HfZrO2 (P321)

HfZrO2 was derived from HfTiO2 (P321; itself made from TiO by substitution) by replacing Ti by Zr.

PBEsol: plane-wave DFT (VASP), gave the structure
CHGNet 0.3.0: machine-learned potential, relaxed for itself
LAK: meta-GGA DFT (VASP), at the PBEsol geometry

Computing times, on virtual CPUs of a shared server
Method | k-points | One run
PBEsol (VASP) | 8×8×6 | 3.5 min on 2 CPUs
LAK (VASP) | 8×8×6 | 2.4 min on 12 CPUs
CHGNet 0.3.0 | n/a | under 1 s on 1 CPU
One run is the wall time to compute the 12-atom cell from scratch, at fixed geometry with those k-points, plus any analysis of its bands, orbitals and charges, which differs between methods.

The density of states is a broadened average over interpolated bands, and can be 20% or more from the value at the Fermi level itself.

The crystal is trigonal (P321). Its primitive cell in extended XYZ format, in Å:
12
Lattice="5.21 0 0 -2.605 4.512 0 0 0 6.3102" pbc="T T T"
O 1.535 2.658 0
O 2.14 0 0
O -1.07 1.854 0
O 1.55 2.685 3.155
O 2.109 0 3.155
O -1.055 1.827 3.155
Zr 2.605 1.504 1.575
Zr 0 0 0
Zr 0 3.008 4.735
Hf 0 3.008 1.574
Hf 2.605 1.504 4.736
Hf 0 0 3.155

At 0 K, CHGNet 0.3.0 finds it unstable, with imaginary vibration at the zone centre (down to 61i cm⁻¹).

Formation energy (eV/atom): PBEsol gives −2.797
Volume per atom (Å³): PBEsol gives 12.36, CHGNet 0.3.0 gives 13.09
Density of states within 0.4 eV of E_F (states/eV per atom): PBEsol gives 0.07, LAK gives 0.02

It has no band gap in PBEsol, and the states at the Fermi level are mainly Zr d and Hf d.